Crystal record: Na2AgAl3O6 (C2/c)

Na2AgAl3O6 was built from NaAlO2 (R-3m) by replacing 33.3% of the Na by Ag in an ordered pattern, then rearranging the Ag and Na atoms into a pattern of space group C2/c.

We optimised the atoms and lattice with plane-wave PBEsol, keeping the symmetry. We then ran the hybrid r2SCANh on the result. For comparison we relaxed it with the machine-learned potential MACE-MPA-0.

Computing times, on virtual CPUs of a shared Intel Xeon (Granite Rapids) server
Method | k-points | One run
PBEsol | 4×3×3 | 70 s on 1 CPU
r2SCAN+D3(BJ) | 4×3×3 | 40 s on 1 CPU
r2SCANh | 2×2×2 | 4.5 min on 1 CPU
MACE-MPA-0 | n/a | 1 s on 1 CPU
One run is the wall time to compute the 24-atom cell from scratch, at fixed geometry with those k-points, plus any analysis of its bands, orbitals and charges, which differs between methods.

Band gap (eV): PBEsol gives 2.07, r2SCANh gives 3.63
Formation energy (eV/atom): PBEsol gives −2.334, MACE-MPA-0 gives −2.401
Volume per atom (Å³): PBEsol gives 9.87, MACE-MPA-0 gives 10.27
Bulk modulus (GPa): PBEsol gives 147, MACE-MPA-0 gives 144
Harmonic-mean electron mass (m_e): PBEsol gives 0.401

In PBEsol the gap is indirect; the valence edge is mainly O p and Ag d; the conduction edge is mainly Ag s and O s.

At 0 K, PBEsol finds no imaginary vibration at the zone centre.

data_Na2AgAl3O6
_symmetry_space_group_name_H-M 'C2/c'
_symmetry_Int_Tables_number 15
_cell_length_a 11.096
_cell_length_b 8.652
_cell_length_c 4.983
_cell_angle_alpha 90
_cell_angle_beta 97.91
_cell_angle_gamma 90
loop_
_atom_site_label
_atom_site_fract_x
_atom_site_fract_y
_atom_site_fract_z
O1 0.1529 0.4152 0.1359
O2 0.167 0.083 0.1444
O3 0.341 0.2529 0.362
Ag1 0 0.0746 0.75
Na1 0 0.588 0.25
Na2 0 0.2468 0.25
Al1 0.2552 0.0831 0.5056
Al2 0.25 0.25 0